Relaxed structures: RhCo3Pt

The outermost plane of Rh on both faces of a (11-20) film of RhCo3Pt was replaced by Ni, Cu or Ir. The film has 30 atoms in its cell. They relaxed, at the in-plane lattice that an earlier step gave it.

A (11-20) film of RhCo3Pt, about 8 Å thick, spin-polarized, relaxed in PBEsol:
30
Lattice="10.5022 0 0 -0.6502 4.4791 0 0 0 19.5328" pbc="T T F"
Pt 5.961 3.183 6.391
Rh 3.851 1.298 6.521
Co 8.509 0.453 6.802
Co 1.364 4.024 6.836
Co -0.31 2.232 6.876
Pt 6.249 0.936 7.66
Co 1.746 1.769 7.838
Co 8.135 2.702 7.799
Rh 3.57 3.545 7.75
Co 0 0.005 7.911
Rh 3.89 1.293 9.084
Pt 5.936 3.172 9.09
Co 8.458 0.521 9.16
Co 10.165 2.244 9.175
Co 1.44 3.976 9.165
Co 10.49 0.005 10.358
Pt 6.261 0.933 10.443
Co 1.765 1.736 10.368
Co 8.133 2.761 10.372
Rh 3.565 3.533 10.449
Co -0.325 2.245 11.622
Co 8.46 0.463 11.734
Co 1.421 4.009 11.695
Rh 3.895 1.305 11.782
Pt 5.924 3.176 11.873
Co 1.689 1.784 12.697
Co 8.184 2.692 12.731
Co -0.635 4.471 12.657
Rh 3.526 3.537 13.012
Pt 6.286 0.944 13.142

A (11-20) film of RhCo3Pt, about 8 Å thick, spin-polarized, relaxed in r2SCAN:
30
Lattice="10.5022 0 0 -0.6502 4.4791 0 0 0 19.5328" pbc="T T F"
Pt 5.997 3.208 6.308
Rh 3.82 1.265 6.418
Co 8.51 0.45 6.776
Co 1.357 4.026 6.812
Co -0.315 2.245 6.882
Pt 6.221 0.956 7.601
Rh 3.587 3.519 7.642
Co 1.775 1.762 7.832
Co 8.113 2.704 7.763
Co -0.002 0.015 7.922
Rh 3.898 1.272 9.083
Pt 5.927 3.193 9.065
Co 8.434 0.55 9.18
Co 10.17 2.247 9.189
Co 1.472 3.942 9.157
Co 10.495 0.007 10.344
Co 1.797 1.702 10.376
Co 8.109 2.79 10.353
Rh 3.573 3.512 10.449
Pt 6.252 0.953 10.468
Co -0.328 2.254 11.611
Co 1.45 4.002 11.701
Co 8.438 0.465 11.77
Rh 3.913 1.279 11.89
Pt 5.896 3.195 11.932
Co 0.01 0.006 12.651
Co 1.682 1.787 12.72
Co 8.185 2.689 12.757
Rh 3.495 3.504 13.115
Pt 6.322 0.969 13.225

A (11-20) film of RhCo3Pt, about 8 Å thick, with Ni for the outermost Rh, spin-polarized, relaxed in PBEsol:
30
Lattice="10.5022 0 0 -0.6502 4.4791 0 0 0 19.7525" pbc="T T F"
Pt 5.952 3.172 6.507
Ni 3.876 1.301 6.741
Co 8.492 0.455 6.922
Co -0.299 2.24 6.993
Co 1.388 4.055 6.959
Pt 6.211 0.931 7.765
Rh 3.576 3.54 7.818
Co 1.765 1.755 7.949
Co 8.132 2.701 7.905
Co 10.495 0.002 8.019
Rh 3.888 1.296 9.224
Pt 5.934 3.169 9.194
Co 8.454 0.523 9.269
Co 10.166 2.24 9.283
Co 1.437 3.973 9.273
Co 10.491 0.001 10.47
Co 1.763 1.734 10.479
Co 8.129 2.763 10.483
Rh 3.563 3.535 10.528
Pt 6.259 0.93 10.559
Co 10.17 2.242 11.733
Co 8.457 0.462 11.848
Co 1.44 3.995 11.804
Rh 3.901 1.3 11.935
Pt 5.886 3.17 11.988
Co 0.026 0 12.76
Co 1.713 1.816 12.793
Co 8.167 2.694 12.831
Ni 3.551 3.541 13.012
Pt 6.277 0.932 13.246

A (11-20) film of RhCo3Pt, about 8 Å thick, with Ni for the outermost Rh, spin-polarized, relaxed in r2SCAN:
30
Lattice="10.5022 0 0 -0.6502 4.4791 0 0 0 19.7525" pbc="T T F"
Pt 5.983 3.187 6.42
Ni 3.894 1.295 6.67
Co 8.498 0.456 6.891
Co 1.382 4.064 6.947
Co -0.309 2.26 6.997
Pt 6.202 0.937 7.715
Rh 3.579 3.523 7.746
Co 1.778 1.748 7.937
Co 8.104 2.708 7.864
Co 10.492 0.014 8.034
Rh 3.888 1.274 9.19
Pt 5.925 3.175 9.175
Co 8.432 0.541 9.288
Co 10.163 2.24 9.29
Co 1.455 3.932 9.283
Co 10.488 0 10.463
Co 1.78 1.692 10.469
Co 8.107 2.781 10.464
Pt 6.25 0.936 10.578
Rh 3.563 3.513 10.562
Co 10.166 2.254 11.719
Co 1.453 3.987 11.816
Co 8.429 0.468 11.889
Rh 3.904 1.284 12.006
Pt 5.877 3.177 12.037
Co 0.016 0.02 12.755
Co 1.708 1.824 12.806
Co 8.173 2.696 12.862
Ni 3.569 3.534 13.083
Pt 6.308 0.948 13.333

A (11-20) film of RhCo3Pt, about 8 Å thick, with Cu for the outermost Rh, spin-polarized, relaxed in PBEsol:
30
Lattice="10.5022 0 0 -0.6502 4.4791 0 0 0 19.7525" pbc="T T F"
Pt 5.964 3.178 6.512
Cu 3.907 1.325 6.652
Co 8.494 0.453 6.913
Co -0.306 2.242 6.985
Co 1.38 4.028 6.964
Pt 6.214 0.929 7.773
Rh 3.57 3.545 7.835
Co 8.135 2.7 7.907
Co 10.491 0.001 8.017
Co 1.748 1.744 7.967
Rh 3.887 1.31 9.242
Pt 5.936 3.162 9.193
Co 8.45 0.522 9.261
Co 10.169 2.231 9.279
Co 1.428 3.983 9.284
Co 1.753 1.743 10.469
Co 8.125 2.762 10.492
Rh 3.562 3.549 10.51
Co 9.844 4.47 10.473
Pt 6.261 0.923 10.559
Co 10.166 2.24 11.735
Co 8.46 0.461 11.846
Co 1.423 3.984 11.786
Rh 3.895 1.306 11.918
Pt 5.889 3.169 11.98
Co 0.019 0.002 12.767
Co 1.705 1.789 12.788
Co 8.169 2.693 12.839
Cu 3.582 3.565 13.1
Pt 6.289 0.938 13.241

A (11-20) film of RhCo3Pt, about 8 Å thick, with Cu for the outermost Rh, spin-polarized, relaxed in r2SCAN:
30
Lattice="10.5022 0 0 -0.6502 4.4791 0 0 0 19.7525" pbc="T T F"
Pt 5.974 3.188 6.432
Cu 3.913 1.32 6.59
Co 8.496 0.441 6.881
Co -0.316 2.246 6.98
Co 1.378 4.044 6.958
Pt 6.207 0.934 7.725
Rh 3.574 3.536 7.793
Co 1.76 1.738 7.948
Co 8.111 2.699 7.861
Co 9.829 4.475 8.036
Rh 3.886 1.301 9.204
Pt 5.94 3.169 9.176
Co 8.434 0.558 9.267
Co -0.325 2.242 9.277
Co 1.451 3.944 9.301
Co 0.001 0.003 10.475
Co 1.776 1.705 10.452
Co 8.109 2.797 10.486
Rh 3.561 3.54 10.549
Pt 6.266 0.929 10.577
Co 10.154 2.235 11.717
Co 1.435 3.977 11.804
Co 8.436 0.459 11.892
Rh 3.899 1.296 11.96
Pt 5.882 3.174 12.028
Co 0.009 0.007 12.773
Co 1.703 1.804 12.795
Co 8.171 2.68 12.871
Cu 3.588 3.559 13.163
Pt 6.299 0.948 13.32

A (11-20) film of RhCo3Pt, about 8 Å thick, with Ir for the outermost Rh, spin-polarized, relaxed in PBEsol:
30
Lattice="10.5022 0 0 -0.6502 4.4791 0 0 0 19.7525" pbc="T T F"
Pt 5.922 3.155 6.481
Ir 3.864 1.309 6.671
Co 8.514 0.443 6.909
Co 1.365 4.052 6.921
Co -0.312 2.237 6.982
Pt 6.261 0.918 7.764
Rh 3.568 3.554 7.84
Co 1.748 1.786 7.926
Co 8.134 2.699 7.907
Co 0.004 0.008 8.018
Rh 3.887 1.299 9.208
Pt 5.942 3.165 9.202
Co 8.464 0.512 9.271
Co 10.167 2.246 9.283
Co 1.436 3.973 9.267
Co 10.492 0.006 10.47
Co 1.761 1.734 10.486
Co 8.139 2.751 10.481
Rh 3.562 3.538 10.544
Pt 6.267 0.925 10.55
Co -0.321 2.247 11.735
Co 8.459 0.46 11.845
Co 1.423 4.026 11.827
Rh 3.893 1.314 11.913
Pt 5.936 3.157 11.988
Co 1.69 1.812 12.831
Co 8.189 2.682 12.844
Co -0.637 4.476 12.77
Ir 3.539 3.548 13.081
Pt 6.247 0.915 13.271

A (11-20) film of RhCo3Pt, about 8 Å thick, with Ir for the outermost Rh, spin-polarized, relaxed in r2SCAN:
30
Lattice="10.5022 0 0 -0.6502 4.4791 0 0 0 19.7525" pbc="T T F"
Pt 5.977 3.175 6.408
Ir 3.831 1.284 6.61
Co 8.523 0.441 6.866
Co 1.348 4.058 6.887
Co -0.319 2.255 6.982
Pt 6.249 0.929 7.715
Rh 3.588 3.532 7.74
Co 1.758 1.792 7.927
Co 8.112 2.701 7.863
Co 0 0.013 8.028
Rh 3.893 1.275 9.211
Pt 5.936 3.176 9.181
Co 8.44 0.536 9.285
Co 10.167 2.245 9.297
Co 1.459 3.941 9.261
Co 10.492 0.005 10.455
Co 1.784 1.702 10.491
Co 8.115 2.776 10.468
Rh 3.568 3.514 10.542
Pt 6.261 0.936 10.571
Co -0.325 2.253 11.724
Co 1.433 4.032 11.825
Co 8.437 0.461 11.889
Rh 3.913 1.293 12.013
Pt 5.924 3.169 12.038
Co 0.006 0.015 12.77
Co 1.674 1.819 12.865
Co 8.198 2.68 12.887
Ir 3.506 3.524 13.142
Pt 6.302 0.936 13.345
